Relaxed structures: Ti2Cu3Ag3

Biaxial strain was applied to Ti2Cu3Ag3 in the (001) plane. Positive strain is tensile. Indices refer to the conventional cell of the ordered crystal (Pmm2). The atoms and the rest of the lattice relaxed, so that the only stress is the imposed one.

Ti2Cu3Ag3 (Pmm2), relaxed in r2SCAN (VASP):
{"group": "Pmm2", "cell": {"a": 4.479, "b": 5.703, "c": 4.662}, "sites": [["Ag", "1c", 0.5, 0, 0.1772], ["Ag", "2h", 0.5, 0.2559, 0.666], ["Cu", "1b", 0, 0.5, 0.8375], ["Cu", "2g", 0, 0.2684, 0.3268], ["Ti", "1a", 0, 0, 0.8392], ["Ti", "1d", 0.5, 0.5, 0.1604]]}

Ti2Cu3Ag3 (Pmm2), relaxed in PBEsol (Quantum ESPRESSO):
{"group": "Pmm2", "cell": {"a": 4.44, "b": 5.651, "c": 4.624}, "sites": [["Ag", "1c", 0.5, 0, 0.1765], ["Ag", "2h", 0.5, 0.2558, 0.6668], ["Cu", "1b", 0, 0.5, 0.8378], ["Cu", "2g", 0, 0.267, 0.3263], ["Ti", "1a", 0, 0, 0.8376], ["Ti", "1d", 0.5, 0.5, 0.1619]]}

Ti2Cu3Ag3 (Pmm2), -1.2% biaxial strain in the (001) plane, relaxed in r2SCAN (VASP):
{"group": "Pmm2", "cell": {"a": 4.425, "b": 5.634, "c": 4.714}, "sites": [["Ag", "1c", 0.5, 0, 0.1758], ["Ag", "2h", 0.5, 0.2557, 0.6633], ["Cu", "1b", 0, 0.5, 0.8402], ["Cu", "2g", 0, 0.2667, 0.3285], ["Ti", "1a", 0, 0, 0.8429], ["Ti", "1d", 0.5, 0.5, 0.1576]]}

Ti2Cu3Ag3 (Pmm2), -1.2% biaxial strain in the (001) plane, relaxed in PBEsol (Quantum ESPRESSO):
{"group": "Pmm2", "cell": {"a": 4.387, "b": 5.583, "c": 4.675}, "sites": [["Ag", "1c", 0.5, 0, 0.175], ["Ag", "2h", 0.5, 0.2557, 0.6641], ["Cu", "1b", 0, 0.5, 0.8409], ["Cu", "2g", 0, 0.2654, 0.3278], ["Ti", "1a", 0, 0, 0.841], ["Ti", "1d", 0.5, 0.5, 0.1592]]}

Ti2Cu3Ag3 (Pmm2), +1.2% biaxial strain in the (001) plane, relaxed in r2SCAN (VASP):
{"group": "Pmm2", "cell": {"a": 4.533, "b": 5.771, "c": 4.613}, "sites": [["Ag", "1c", 0.5, 0, 0.1786], ["Ag", "2h", 0.5, 0.2558, 0.6686], ["Cu", "1b", 0, 0.5, 0.8341], ["Cu", "2g", 0, 0.2708, 0.3255], ["Ti", "1a", 0, 0, 0.8359], ["Ti", "1d", 0.5, 0.5, 0.1631]]}

Ti2Cu3Ag3 (Pmm2), +1.2% biaxial strain in the (001) plane, relaxed in PBEsol (Quantum ESPRESSO):
{"group": "Pmm2", "cell": {"a": 4.494, "b": 5.719, "c": 4.577}, "sites": [["Ag", "1c", 0.5, 0, 0.1781], ["Ag", "2h", 0.5, 0.2559, 0.6694], ["Cu", "1b", 0, 0.5, 0.8347], ["Cu", "2g", 0, 0.2688, 0.3248], ["Ti", "1a", 0, 0, 0.8343], ["Ti", "1d", 0.5, 0.5, 0.1646]]}

Ti2Cu3Ag3 (Pmm2), +2.4% biaxial strain in the (001) plane, relaxed in r2SCAN (VASP):
{"group": "Pmm2", "cell": {"a": 4.587, "b": 5.84, "c": 4.566}, "sites": [["Ag", "1c", 0.5, 0, 0.18], ["Ag", "2h", 0.5, 0.2559, 0.6711], ["Cu", "1b", 0, 0.5, 0.8314], ["Cu", "2g", 0, 0.2721, 0.3239], ["Ti", "1a", 0, 0, 0.8328], ["Ti", "1d", 0.5, 0.5, 0.1659]]}

Ti2Cu3Ag3 (Pmm2), +2.4% biaxial strain in the (001) plane, relaxed in PBEsol (Quantum ESPRESSO):
{"group": "Pmm2", "cell": {"a": 4.547, "b": 5.787, "c": 4.532}, "sites": [["Ag", "1c", 0.5, 0, 0.1796], ["Ag", "2h", 0.5, 0.256, 0.6719], ["Cu", "1b", 0, 0.5, 0.8319], ["Cu", "2g", 0, 0.2705, 0.3232], ["Ti", "1a", 0, 0, 0.8312], ["Ti", "1d", 0.5, 0.5, 0.1673]]}

Ti2Cu3Ag3 (Pmm2), +2.4% biaxial strain in the (001) plane, other dimensions held, relaxed in r2SCAN (VASP):
{"group": "Pmm2", "cell": {"a": 4.587, "b": 5.84, "c": 4.661}, "sites": [["Ag", "1c", 0.5, 0, 0.1778], ["Ag", "2h", 0.5, 0.2558, 0.6679], ["Cu", "1b", 0, 0.5, 0.836], ["Cu", "2g", 0, 0.2719, 0.3255], ["Ti", "1a", 0, 0, 0.8372], ["Ti", "1d", 0.5, 0.5, 0.1622]]}

Ti2Cu3Ag3 (Pmm2), +2.4% biaxial strain in the (001) plane, other dimensions held, relaxed in PBEsol (Quantum ESPRESSO):
{"group": "Pmm2", "cell": {"a": 4.547, "b": 5.787, "c": 4.624}, "sites": [["Ag", "1c", 0.5, 0, 0.1774], ["Ag", "2h", 0.5, 0.2559, 0.6688], ["Cu", "1b", 0, 0.5, 0.8359], ["Cu", "2g", 0, 0.2704, 0.3249], ["Ti", "1a", 0, 0, 0.8356], ["Ti", "1d", 0.5, 0.5, 0.1637]]}
